Relaxed structures: TaRh2Al

Films of TaRh2Al with (110) faces were cut to different thicknesses. Each has the bulk's composition, and bare surfaces. The in-plane lattice was held at the bulk's, and all atoms relaxed.

TaRh2Al (P4/mmm), relaxed in r2SCAN+SOC:
{"group": "P4/mmm", "cell": {"a": 2.886, "c": 6.917}, "sites": [["Al", "1d", 0.5, 0.5, 0.5], ["Rh", "2g", 0, 0, 0.2739], ["Ta", "1c", 0.5, 0.5, 0]]}

The (110) surface of TaRh2Al (P4/mmm), 4.1 Å film, relaxed in r2SCAN:
8
Lattice="6.92 0 0 0 4.0805 0 0 0 15.0319" pbc="T T F"
Ta 0 0 6.434
Al 3.46 0 6.55
Rh 1.651 2.04 6.575
Rh 5.269 2.04 6.575
Rh 1.651 0 8.457
Rh 5.269 0 8.457
Al 3.46 2.04 8.482
Ta 0 2.04 8.598

The (110) surface of TaRh2Al (P4/mmm), 4.1 Å film, relaxed in PBEsol:
8
Lattice="6.9021 0 0 0 4.0641 0 0 0 15.0319" pbc="T T F"
Ta 0 0 6.462
Al 3.451 0 6.513
Rh 1.686 2.032 6.586
Rh 5.216 2.032 6.586
Rh 1.686 0 8.446
Rh 5.216 0 8.446
Al 3.451 2.032 8.519
Ta 0 2.032 8.57

The (110) surface of TaRh2Al (P4/mmm), 4.1 Å film, relaxed in r2SCAN+SOC:
8
Lattice="6.9174 0 0 0 4.0813 0 0 0 15.0319" pbc="T T F"
Ta 0 0 6.431
Al 3.459 0 6.549
Rh 1.648 2.041 6.574
Rh 5.27 2.041 6.574
Rh 1.648 0 8.458
Rh 5.27 0 8.458
Al 3.459 2.041 8.483
Ta 0 2.041 8.601

The (110) surface of TaRh2Al (P4/mmm), 6.1 Å film, relaxed in r2SCAN:
12
Lattice="6.92 0 0 0 4.0805 0 0 0 17.0639" pbc="T T F"
Al 3.46 0 6.357
Rh 1.872 2.04 6.546
Rh 5.048 2.04 6.546
Ta 0 0 6.649
Rh 1.911 0 8.532
Rh 5.009 0 8.532
Ta 0 2.04 8.532
Al 3.46 2.04 8.532
Ta 0 0 10.415
Rh 1.872 2.04 10.518
Rh 5.048 2.04 10.518
Al 3.46 0 10.707

The (110) surface of TaRh2Al (P4/mmm), 6.1 Å film, relaxed in PBEsol:
12
Lattice="6.9021 0 0 0 4.0641 0 0 0 17.0639" pbc="T T F"
Al 3.451 0 6.348
Ta 0 0 6.649
Rh 1.862 2.032 6.558
Rh 5.04 2.032 6.558
Rh 1.895 0 8.532
Rh 5.007 0 8.532
Ta 0 2.032 8.532
Al 3.451 2.032 8.532
Ta 0 0 10.415
Rh 1.862 2.032 10.506
Rh 5.04 2.032 10.506
Al 3.451 0 10.716

The (110) surface of TaRh2Al (P4/mmm), 6.1 Å film, relaxed in r2SCAN+SOC:
12
Lattice="6.9174 0 0 0 4.0813 0 0 0 17.0639" pbc="T T F"
Al 3.459 0 6.357
Rh 1.869 2.041 6.546
Rh 5.048 2.041 6.546
Ta 0 0 6.646
Rh 1.909 0 8.532
Rh 5.009 0 8.532
Ta 0 2.041 8.532
Al 3.459 2.041 8.532
Ta 0 0 10.418
Rh 1.869 2.041 10.518
Rh 5.048 2.041 10.518
Al 3.459 0 10.707

The (110) surface of TaRh2Al (P4/mmm), 8.1 Å film, relaxed in r2SCAN:
16
Lattice="6.92 0 0 0 4.0805 0 0 0 19.0958" pbc="T T F"
Al 3.46 0 6.359
Rh 1.803 2.04 6.529
Rh 5.117 2.04 6.529
Ta 0 0 6.668
Rh 1.922 0 8.515
Rh 4.998 0 8.515
Al 3.46 2.04 8.455
Ta 0 2.04 8.593
Ta 0 0 10.503
Al 3.46 0 10.641
Rh 1.922 2.04 10.581
Rh 4.998 2.04 10.581
Ta 0 2.04 12.428
Rh 1.803 0 12.567
Rh 5.117 0 12.567
Al 3.46 2.04 12.737

The (110) surface of TaRh2Al (P4/mmm), 8.1 Å film, relaxed in PBEsol:
16
Lattice="6.9021 0 0 0 4.0641 0 0 0 19.0958" pbc="T T F"
Al 3.451 0 6.352
Rh 1.8 2.032 6.545
Rh 5.103 2.032 6.545
Ta 0 0 6.671
Rh 1.908 0 8.518
Rh 4.994 0 8.518
Al 3.451 2.032 8.465
Ta 0 2.032 8.594
Ta 0 0 10.502
Al 3.451 0 10.631
Rh 1.908 2.032 10.578
Rh 4.994 2.032 10.578
Ta 0 2.032 12.424
Rh 1.8 0 12.551
Rh 5.103 0 12.551
Al 3.451 2.032 12.744

The (110) surface of TaRh2Al (P4/mmm), 8.1 Å film, relaxed in r2SCAN+SOC:
16
Lattice="6.9174 0 0 0 4.0813 0 0 0 19.0958" pbc="T T F"
Al 3.459 0 6.357
Rh 1.803 2.041 6.53
Rh 5.115 2.041 6.53
Ta 0 0 6.663
Rh 1.92 0 8.515
Rh 4.997 0 8.515
Al 3.459 2.041 8.456
Ta 0 2.041 8.592
Ta 0 0 10.504
Al 3.459 0 10.64
Rh 1.92 2.041 10.581
Rh 4.997 2.041 10.581
Ta 0 2.041 12.433
Rh 1.803 0 12.566
Rh 5.115 0 12.566
Al 3.459 2.041 12.739

The (110) surface of TaRh2Al (P4/mmm), 10.2 Å film, relaxed in r2SCAN:
20
Lattice="6.92 0 0 0 4.0805 0 0 0 21.1277" pbc="T T F"
Al 3.46 0 6.36
Rh 1.801 2.04 6.521
Rh 5.119 2.04 6.521
Ta 0 0 6.689
Al 3.46 2.04 8.443
Rh 1.917 0 8.504
Rh 5.003 0 8.504
Ta 0 2.04 8.625
Ta 0 0 10.564
Al 3.46 0 10.564
Rh 1.95 2.04 10.564
Rh 4.97 2.04 10.564
Ta 0 2.04 12.502
Rh 1.917 0 12.624
Rh 5.003 0 12.624
Al 3.46 2.04 12.684
Ta 0 0 14.438
Rh 1.801 2.04 14.606
Rh 5.119 2.04 14.606
Al 3.46 0 14.768

The (110) surface of TaRh2Al (P4/mmm), 10.2 Å film, relaxed in PBEsol:
20
Lattice="6.9021 0 0 0 4.0641 0 0 0 21.1277" pbc="T T F"
Al 3.451 0 6.357
Rh 1.79 2.032 6.542
Rh 5.112 2.032 6.542
Ta 0 0 6.693
Rh 1.901 0 8.51
Rh 5.001 0 8.51
Al 3.451 2.032 8.453
Ta 0 2.032 8.635
Ta 0 0 10.564
Al 3.451 0 10.564
Rh 1.938 2.032 10.564
Rh 4.964 2.032 10.564
Ta 0 2.032 12.492
Rh 1.901 0 12.618
Rh 5.001 0 12.618
Al 3.451 2.032 12.675
Ta 0 0 14.435
Rh 1.79 2.032 14.586
Rh 5.112 2.032 14.586
Al 3.451 0 14.77

The (110) surface of TaRh2Al (P4/mmm), 10.2 Å film, relaxed in r2SCAN+SOC:
20
Lattice="6.9174 0 0 0 4.0813 0 0 0 21.1277" pbc="T T F"
Al 3.459 0 6.359
Rh 1.796 2.041 6.522
Rh 5.122 2.041 6.522
Ta 0 0 6.682
Al 3.459 2.041 8.442
Rh 1.913 0 8.504
Rh 5.004 0 8.504
Ta 0 2.041 8.626
Ta 0 0 10.564
Al 3.459 0 10.564
Rh 1.947 2.041 10.564
Rh 4.97 2.041 10.564
Ta 0 2.041 12.501
Rh 1.913 0 12.624
Rh 5.004 0 12.624
Al 3.459 2.041 12.686
Ta 0 0 14.446
Rh 1.796 2.041 14.605
Rh 5.122 2.041 14.605
Al 3.459 0 14.769
